Magnetic moments of CsKMnO3 (Cmcm)

The starting structure is that of CsNaTiO3 (Cmcm), with Ti replaced by Mn, and Na replaced by K.

Method
VASP relaxed the atoms and the lattice in PBE+U, with PBE PAW potentials (O, K_sv, Mn_pv, Cs_sv), a 520 eV cutoff, Gaussian smearing of 0.05 eV, U = 3.9 eV on Mn d and 4×4×2 k-points along the computed cell's own vectors. r2SCAN was run once at that geometry, with no U, from the same starting spins. The spins are collinear and spin–orbit coupling is left out, so no moment has an orbital part. An atom's moment is the part within a sphere round it, so the atoms' moments needn't add up to the cell's. In a test, such moments on V to Ni lay typically 0.2 to 0.4 μB from measured ordered moments. In a test, a search of spin orders like the one below ended with antiparallel spins for three in four known antiferromagnets, and with parallel ones for seven in eight ferromagnets.

Computing times, on virtual CPUs of a shared Intel Xeon server
Method | k-points | Work | Runs | Total CPU time
PBE+U (VASP) | 4×4×2 | 1 cell of 24 atoms, relaxed | 10 | 4.6 h
r2SCAN (VASP) | 4×4×2 | 1 cell of 24 atoms, fixed geometry | 1 | 82 min
A total includes any relaxation, mostly from another method's geometry, and further runs for band edges, spin states, other properties or references, whose cells and meshes can differ.

A machine-learned potential finds that the relaxed structure, once disturbed, distorts and gains about 13 meV per atom or more. The PBE+U formation energy is against the pure elements, each relaxed by the same method but with no U on Mn. It includes the fitted corrections of Wang et al. (2021) that the Materials Project uses: −0.687 eV for each O and −1.668 eV for each Mn. In a test on known compounds, such values lay typically 0.05 eV per atom from measured enthalpies, and over 0.18 in one case of ten. It doesn't show whether the crystal is stable against other compounds.

Results
Net spin moment of the 24-atom cell: PBE+U gives 0.00 μB, r2SCAN gives 0.00 μB
Formation energy: PBE+U gives −1.780 eV/atom
Volume: PBE+U gives 18.20 Å³ per atom

In PBE+U the state given has antiparallel spins that cancel, and a gap at the computed k-points. Its spins started with sizes of 5 μB on Mn. The cell was doubled to hold this order. The crystal was first relaxed from a start with parallel spins, and two other patterns of signs were then tried at that geometry. The lower lay 4 meV per atom of Mn below the first state, so it was relaxed in its turn and is the one given. The first had parallel spins, with a net moment of 12.00 μB for this cell. So small a difference leaves the true order open. The relaxation kept the symmetry of the atoms and their starting spins. Any distortions of under 0.02 Å were then averaged out.

Structure
The crystal is orthorhombic (Cmcm). Its 24-atom cell in extended XYZ format, in Å:
24
Lattice="0 0 5.692 3.2075 -5.9815 0 9.6225 5.9815 0" pbc="T T T"
O 3.207 -3.75 4.269
O 1.239 0 2.846
O 5.176 0 0
O 1.239 0 0
O 5.176 0 2.846
O 6.415 -2.231 1.423
O 6.415 2.231 4.269
O 7.654 0 2.846
O 11.591 0 0
O 7.654 0 0
O 11.591 0 2.846
O 9.622 3.75 1.423
K 3.208 -1.04 4.269
K 3.207 1.04 1.423
K 9.622 -1.04 4.269
K 9.622 1.04 1.423
Mn 3.207 -5.541 4.269
Mn 6.415 -0.441 1.423
Mn 6.415 0.441 4.269
Mn 9.622 5.541 1.423
Cs 3.208 -2.955 1.423
Cs 6.415 -3.026 4.269
Cs 6.415 3.026 1.423
Cs 9.622 2.955 4.269

Spin moments in μB, in the same order of atoms:
PBE+U: −0.03 0.00 0.00 0.00 0.00 −0.03 0.03 0.00 0.00 0.00 0.00 0.03 0.00 0.00 0.00 0.00 3.02 3.02 −3.02 −3.02 0.00 0.00 0.00 0.00
r2SCAN: 0.05 0.00 0.00 0.00 0.00 0.05 −0.05 0.00 0.00 0.00 0.00 −0.05 0.00 0.00 0.00 0.00 2.76 2.76 −2.76 −2.76 0.00 0.00 0.00 0.00